Computed properties of Nb2TiWO8 (Cm)

This crystal was derived from Nb2TiVO8 (Cm; itself made from NbO2 by substitution) by replacing V by W.

The DFT code relaxed the cell in PBEsol, with the DFT code's soft PAW datasets, plane waves to 420 eV, Gaussian smearing of 0.1 eV. A copy was also relaxed with the machine-learned potential PET-OMat-S.

Computing times, on virtual CPUs of a shared Intel Xeon (Granite Rapids) server
Method | k-points | One run
PBEsol | 9×9×5 | 2.3 min on 2 CPUs
r2SCAN | 9×9×5 | 2.5 min on 2 CPUs
HSE06+D3(BJ)-ATM | 5×5×3 | 5.7 min on 2 CPUs
PET-OMat-S | n/a | under 1 s on 1 CPU
One run is the wall time to compute the 12-atom cell from scratch, at fixed geometry with those k-points, plus any analysis of its bands, orbitals and charges, which differs between methods.

A machine-learned potential finds that this structure, once disturbed, distorts and gains at least 12 meV per atom. The density of states is a broadened average over interpolated bands, and can be 20% or more from the value at the Fermi level itself.

The crystal is monoclinic (Cm). Its primitive cell in extended XYZ format, in Å:
12
Lattice="6.4737 -0.0349 -0.0287 5.2583 3.7763 -0.0287 -1.8458 -0.5887 6.073" pbc="T T T"
O 10.792 3.442 0.962
O 3.007 0.959 5.002
O 9.02 2.877 2.945
O 6.858 2.187 4.912
O 2.948 0.94 1.056
O 0.888 0.283 3.028
O 7.009 2.235 1.038
O -0.876 -0.279 5.194
Ti 0.809 0.258 1.193
W 8.916 2.843 1.058
Nb 8.976 2.863 4.839
Nb 0.971 0.31 4.868

Property | Method and value
Formation energy (eV/atom) | PBEsol gives −2.487
Volume per atom (Å³) | PBEsol gives 12.45, PET-OMat-S gives 13.98
Density of states within 0.4 eV of E_F (states/eV per atom) | PBEsol gives 0.33

It has no band gap in PBEsol.

At 0 K, PET-OMat-S finds a vibration that is very soft or unstable.